Relaxed structures: ZnO

One point defect at a time was put into ZnO: O vacancy (site 2 of 5); O interstitial; H interstitial. The perfect cell has 30 atoms. Its lattice was held, and the atoms relaxed.

ZnO (P3m1), relaxed in r2SCAN+D3(BJ):
{"group": "P3m1", "cell": {"a": 3.214, "c": 13.06}, "sites": [["O", "1a", 0, 0, 0.151], ["O", "1a", 0, 0, 0.7511], ["O", "1b", "1/3", "2/3", 0.3512], ["O", "1c", "2/3", "1/3", 0.5514], ["O", "1c", "2/3", "1/3", 0.9508], ["Zn", "1a", 0, 0, 0.0002], ["Zn", "1a", 0, 0, 0.6006], ["Zn", "1b", "1/3", "2/3", 0.2004], ["Zn", "1c", "2/3", "1/3", 0.4006], ["Zn", "1c", "2/3", "1/3", 0.8004]]}

A neutral O vacancy (site 2 of 5) in ZnO (P3m1), 30-atom cell, relaxed in r2SCAN:
{"group": "P31m", "cell": {"a": 5.586, "c": 13.103}, "sites": [["O", "1a", 0, 0, 0.2507], ["O", "2b", "1/3", "2/3", 0.2465], ["O", "2b", "1/3", "2/3", 0.8471], ["O", "3c", 0, 0.3243, 0.0449], ["O", "3c", 0, 0.3352, 0.4511], ["O", "3c", 0, 0.6708, 0.6542], ["Zn", "1a", 0, 0, 0.4019], ["Zn", "1a", 0, 0, 0.9787], ["Zn", "2b", "1/3", "2/3", 0.3983], ["Zn", "2b", "1/3", "2/3", 0.9989], ["Zn", "3c", 0, 0.3292, 0.1964], ["Zn", "3c", 0, 0.3371, 0.6028], ["Zn", "3c", 0, 0.6938, 0.8056]]}

A neutral O vacancy (site 2 of 5) in ZnO (P3m1), 30-atom cell, relaxed in PBEsol:
{"group": "P31m", "cell": {"a": 5.579, "c": 13.097}, "sites": [["O", "1a", 0, 0, 0.2508], ["O", "2b", "1/3", "2/3", 0.2465], ["O", "2b", "1/3", "2/3", 0.8469], ["O", "3c", 0, 0.3241, 0.0447], ["O", "3c", 0, 0.3352, 0.4513], ["O", "3c", 0, 0.671, 0.6545], ["Zn", "1a", 0, 0, 0.4019], ["Zn", "1a", 0, 0, 0.9783], ["Zn", "2b", "1/3", "2/3", 0.3983], ["Zn", "2b", "1/3", "2/3", 0.9986], ["Zn", "3c", 0, 0.3292, 0.1962], ["Zn", "3c", 0, 0.3371, 0.603], ["Zn", "3c", 0, 0.6946, 0.8058]]}

A neutral O vacancy (site 2 of 5) in ZnO (P3m1), 30-atom cell, relaxed in r2SCAN+D3(BJ):
{"group": "P31m", "cell": {"a": 5.567, "c": 13.06}, "sites": [["O", "1a", 0, 0, 0.2509], ["O", "2b", "1/3", "2/3", 0.2463], ["O", "2b", "1/3", "2/3", 0.8469], ["O", "3c", 0, 0.3236, 0.0446], ["O", "3c", 0, 0.3354, 0.4512], ["O", "3c", 0, 0.6711, 0.6546], ["Zn", "1a", 0, 0, 0.4021], ["Zn", "1a", 0, 0, 0.9775], ["Zn", "2b", "1/3", "2/3", 0.3982], ["Zn", "2b", "1/3", "2/3", 0.9989], ["Zn", "3c", 0, 0.3289, 0.1962], ["Zn", "3c", 0, 0.3375, 0.6031], ["Zn", "3c", 0, 0.6955, 0.806]]}

A neutral O interstitial in ZnO (P3m1), 30-atom cell, relaxed in r2SCAN:
31
Lattice="0 5.5856 0 -4.8373 -2.7928 0 0 0 13.1029" pbc="T T T"
Zn 0 5.557 0.135
O -3.155 1.791 0.517
O -1.682 4.584 0.517
O 0 1.884 0.667
Zn -1.843 -1.024 2.465
Zn -2.995 1.768 2.465
Zn 0 2.179 2.591
O 0 5.147 2.606
O -3.158 0.052 3.31
O -1.679 2.845 3.31
O 0 0.568 3.67
Zn -3.216 -0.011 5.269
Zn -1.621 2.782 5.269
Zn 0 0.009 5.513
O -3.206 1.84 5.941
O -1.631 4.633 5.941
O 0 1.927 5.978
Zn -3.201 1.84 7.906
Zn 0 1.891 7.933
Zn -1.636 4.633 7.906
O -1.595 0.91 8.525
O -3.242 3.703 8.525
O 0 3.752 8.535
Zn -1.588 0.887 10.489
Zn -3.249 3.68 10.489
Zn 0 3.76 10.493
O -3.237 -0.023 11.042
O -1.6 2.769 11.042
O 0 5.583 11.216
Zn -3.254 -0.048 12.981
Zn -1.584 2.745 12.981

A neutral O interstitial in ZnO (P3m1), 30-atom cell, relaxed in PBEsol:
31
Lattice="0 5.5791 0 -4.8316 -2.7895 0 0 0 13.0972" pbc="T T T"
Zn 0 5.553 0.139
O -3.152 1.79 0.515
O -1.68 4.579 0.515
O 0 1.883 0.67
Zn -1.843 -1.033 2.458
Zn -2.988 1.756 2.458
Zn 0 2.181 2.592
O 0 5.128 2.614
O -3.15 0.045 3.313
O -1.681 2.834 3.313
O -4.83 -2.224 3.662
Zn -3.21 -0.008 5.269
Zn -1.622 2.782 5.269
Zn 0 0.015 5.505
O -3.204 1.84 5.94
O -1.628 4.63 5.94
O 0 1.929 5.973
Zn -3.199 1.84 7.903
Zn 0 1.89 7.928
Zn -1.632 4.63 7.903
O -1.594 0.912 8.522
O -3.238 3.701 8.522
O 0 3.748 8.532
Zn -1.585 0.887 10.484
Zn -3.246 3.676 10.484
Zn 0 3.758 10.489
O -3.233 -0.022 11.037
O -1.599 2.767 11.037
O 0 5.578 11.215
Zn -3.251 -0.048 12.974
Zn -1.58 2.741 12.974

A neutral O interstitial in ZnO (P3m1), 30-atom cell, relaxed in r2SCAN+D3(BJ):
31
Lattice="0 5.5675 0 -4.8216 -2.7837 0 0 0 13.0595" pbc="T T T"
Zn 0 5.539 0.141
O -3.143 1.784 0.513
O -1.678 4.568 0.513
O 0 1.879 0.667
Zn -1.84 -1.017 2.454
Zn -2.981 1.767 2.454
Zn 0 2.18 2.583
O 0 5.135 2.589
O -3.148 0.057 3.302
O -1.674 2.841 3.302
O 0 0.568 3.657
Zn -3.206 -0.014 5.254
Zn -1.616 2.77 5.254
Zn 0 0.005 5.495
O -3.195 1.831 5.922
O -1.626 4.615 5.922
O 0 1.917 5.959
Zn -3.19 1.832 7.881
Zn 0 1.885 7.909
Zn -1.632 4.615 7.881
O -1.589 0.905 8.497
O -3.232 3.689 8.497
O 0 3.74 8.507
Zn -1.582 0.882 10.455
Zn -3.24 3.666 10.455
Zn 0 3.751 10.459
O -3.227 -0.024 11.002
O -1.595 2.76 11.002
O 0 5.566 11.185
Zn -3.245 -0.049 12.935
Zn -1.577 2.735 12.935

A neutral H interstitial in ZnO (P3m1), 30-atom cell, relaxed in r2SCAN:
31
Lattice="0 5.5856 0 -4.8373 -2.7928 0 0 0 13.1029" pbc="T T T"
O -3.252 1.817 0.598
O -0.009 1.799 0.553
O -1.614 4.604 0.553
Zn -4.796 -1.05 2.501
Zn -1.541 4.589 2.501
Zn -3.196 1.785 2.552
O -3.185 -0.1 3.132
O -1.558 2.718 3.132
O -4.791 2.706 3.254
Zn -3.165 -0.246 5.046
Zn -1.422 2.774 5.046
Zn -4.813 2.719 5.206
O -3.064 1.709 5.665
O -4.775 -1.018 5.842
O -1.558 4.554 5.842
H -2.695 1.496 6.543
Zn -1.73 -0.94 7.804
Zn -0.102 1.878 7.804
O -1.753 0.952 8.39
Zn -3.422 1.916 8.408
O -3.339 -1.791 8.519
O -0.17 3.697 8.519
Zn -1.656 0.896 10.436
Zn -3.287 -1.82 10.531
Zn -0.119 3.667 10.531
O -0.059 -0.026 11.043
O -3.285 0.026 11.092
O -1.717 2.742 11.092
Zn -0.006 5.529 13.023
Zn -3.232 -0.037 13.073
Zn -1.636 2.727 13.073

A neutral H interstitial in ZnO (P3m1), 30-atom cell, relaxed in PBEsol:
31
Lattice="0 5.5791 0 -4.8316 -2.7895 0 0 0 13.0972" pbc="T T T"
O -3.249 1.816 0.594
O -0.009 1.797 0.554
O -1.612 4.598 0.554
Zn -4.785 -1.053 2.502
Zn -3.189 1.781 2.546
Zn -1.533 4.581 2.502
O -3.176 -0.101 3.13
O -1.552 2.711 3.13
O -4.779 2.699 3.257
Zn -3.148 -0.243 5.043
Zn -1.415 2.758 5.043
Zn -4.788 2.704 5.21
O -3.045 1.698 5.678
O -4.756 -1.024 5.837
O -1.543 4.54 5.837
H -2.678 1.486 6.576
Zn -1.737 -0.937 7.792
Zn -0.109 1.882 7.792
O -1.767 0.96 8.363
Zn -3.438 1.925 8.418
O -3.343 -1.777 8.516
O -0.185 3.694 8.516
Zn -1.665 0.901 10.417
Zn -3.29 -1.815 10.527
Zn -0.125 3.667 10.527
O -0.071 -0.019 11.033
O -3.286 0.03 11.086
O -1.721 2.741 11.086
Zn -0.009 5.524 13.013
Zn -3.228 -0.038 13.066
Zn -1.633 2.724 13.066

A neutral H interstitial in ZnO (P3m1), 30-atom cell, relaxed in r2SCAN+D3(BJ):
31
Lattice="0 5.5675 0 -4.8216 -2.7837 0 0 0 13.0595" pbc="T T T"
O -3.244 1.813 0.595
O -0.009 1.793 0.552
O -1.609 4.589 0.552
Zn -4.776 -1.053 2.495
Zn -3.182 1.778 2.542
Zn -1.528 4.573 2.495
O -3.17 -0.101 3.121
O -1.549 2.706 3.121
O -4.769 2.693 3.255
Zn -3.15 -0.245 5.029
Zn -1.415 2.76 5.029
Zn -4.782 2.701 5.203
O -3.038 1.694 5.678
O -4.754 -1.018 5.823
O -1.547 4.536 5.823
H -2.635 1.462 6.537
Zn -1.736 -0.933 7.776
Zn -0.111 1.88 7.776
O -1.764 0.958 8.346
Zn -3.432 1.922 8.357
O -3.339 -1.774 8.492
O -0.185 3.689 8.492
Zn -1.66 0.899 10.387
Zn -3.282 -1.811 10.496
Zn -0.125 3.658 10.496
O -0.069 -0.02 11
O -3.279 0.031 11.054
O -1.718 2.734 11.054
Zn -3.221 -0.037 13.029
Zn -1.631 2.718 13.029
Zn -0.008 5.512 12.974
